WPd4Zn (P4/mmm)

This crystal was built from MoPd4Zn (P4/mmm) by replacing Mo by W.

The geometry is from PBEsol (our DFT code, 420 eV cutoff) under symmetry constraints. Single-point runs followed with the hybrid HSE06 (our DFT code) and mTASK (VASP). Values from the machine-learned potential SevenNet-0 follow a separate relaxation.

Computing times, on virtual CPUs of a shared AMD EPYC server
Method | k-points | One run
PBEsol (our DFT code) | 13×13×3 | 38 s on 1 CPU
r2SCAN (GPAW) | 13×13×3 | not given
mTASK (VASP) | 13×13×3 | not given
HSE06 (our DFT code) | 11×11×3 | 66 s on 4 CPUs
HSE12s (our DFT code) | 11×11×3 | 35 s on 4 CPUs
SevenNet-0 | n/a | under 1 s on 1 CPU
One run is the wall time to compute the 6-atom cell from scratch, at fixed geometry with those k-points, plus any analysis of its bands, orbitals and charges, which differs between methods.

HSE06 tends to make a metal's bands too wide and its moments too large, so a GGA is often nearer to measurement. mTASK is a more strongly nonlocal form of the meta-GGA TASK, made for the gaps of low-dimensional materials. The density of states is a broadened average over interpolated bands, and can be 20% or more from the value at the Fermi level itself.

The crystal is tetragonal (P4/mmm). Its primitive cell in JSON:
{"lattice_angstrom": [[2.7706, 0.0, 0.0], [0.0, 2.7706, 0.0], [0.0, 0.0, 11.2124]], "species": ["Zn", "W", "Pd", "Pd", "Pd", "Pd"], "fractional": [[0.5, 0.5, 0.5], [0.0, 0.0, 0.0], [0.0, 0.0, 0.3474], [0.0, 0.0, 0.6526], [0.5, 0.5, 0.1684], [0.5, 0.5, 0.8316]]}

At 0 K, PBEsol finds no imaginary vibration at the zone centre.

Formation energy (eV/atom): PBEsol gives −0.259, SevenNet-0 gives −0.237
Volume per atom (Å³): PBEsol gives 14.34, SevenNet-0 gives 15.25
Bulk modulus (GPa): PBEsol gives 210, SevenNet-0 gives 175
Density of states at E_F (states/eV per atom): PBEsol gives 0.55, HSE06 gives 0.38, mTASK gives 0.47
Shear modulus (GPa): PBEsol gives 81, SevenNet-0 gives 46
Debye temperature from elasticity (K): PBEsol gives 342, SevenNet-0 gives 264
Highest phonon at Γ (cm⁻¹): PBEsol gives 230, SevenNet-0 gives 208

It has no band gap in PBEsol, and the states at the Fermi level are mainly Pd d and W d. It has none in HSE06 or HSE12s either.